Crystal record: Ta2VIr3Rh3Co3 (P-1)

Ta2VIr3Rh3Co3 was modelled from VIrRhCo (Pmmm) by replacing 66.7% of the V by Ta in an ordered pattern.

r2SCAN: meta-GGA DFT, gave the structure
PBEsol: plane-wave DFT, relaxed for itself
SevenNet-l3i5: machine-learned potential, relaxed for itself

Computing times, on virtual CPUs of a shared AMD EPYC server
Method | k-points | One run
r2SCAN | 7×7×5 | 1.9 min on 2 CPUs
PBEsol | 7×7×5 | 2.4 min on 1 CPU
r2SCAN (second run) | 7×7×5 | 3 min on 4 CPUs
SevenNet-l3i5 | n/a | under 1 s on 1 CPU
One run is the wall time to compute the 12-atom cell from scratch, at fixed geometry with those k-points, plus any analysis of its bands, orbitals and charges, which differs between methods.

The properties listed below are for a state with no moment on Co. The density of states is a broadened average over interpolated bands, and can be 20% or more from the value at the Fermi level itself.

data_Ta2VIr3Rh3Co3
_symmetry_space_group_name_H-M 'P-1'
_symmetry_Int_Tables_number 2
_cell_length_a 5.307
_cell_length_b 5.316
_cell_length_c 6.528
_cell_angle_alpha 88.68
_cell_angle_beta 88.83
_cell_angle_gamma 60.86
loop_
_atom_site_label
_atom_site_fract_x
_atom_site_fract_y
_atom_site_fract_z
Ta1 0.1688 0.167 0.3383
V1 0.5 0.5 0
Co1 0.3343 0.3343 0.6711
Co2 0 0 0
Rh1 0.1716 0.6671 0.3277
Rh2 0.5 0 0
Ir1 0.6665 0.1733 0.3266
Ir2 0 0.5 0

Formation energy (eV/atom): r2SCAN gives −0.415, PBEsol gives −0.454, SevenNet-l3i5 gives −0.438
Volume per atom (Å³): r2SCAN gives 13.40, PBEsol gives 13.24, SevenNet-l3i5 gives 13.90
Bulk modulus (GPa): r2SCAN gives 298, PBEsol gives 304, SevenNet-l3i5 gives 261
Density of states within 0.4 eV of E_F (states/eV per atom): r2SCAN gives 0.62, PBEsol gives 0.72

It has no band gap in r2SCAN, and the states at the Fermi level are mainly Co d, Ir d and Rh d.

At 0 K, PBEsol finds no imaginary vibration at the zone centre. Its r2SCAN energy of mixing from VIrRhCo and TaIrRhCo in the Pmmm structure is +12 meV/atom.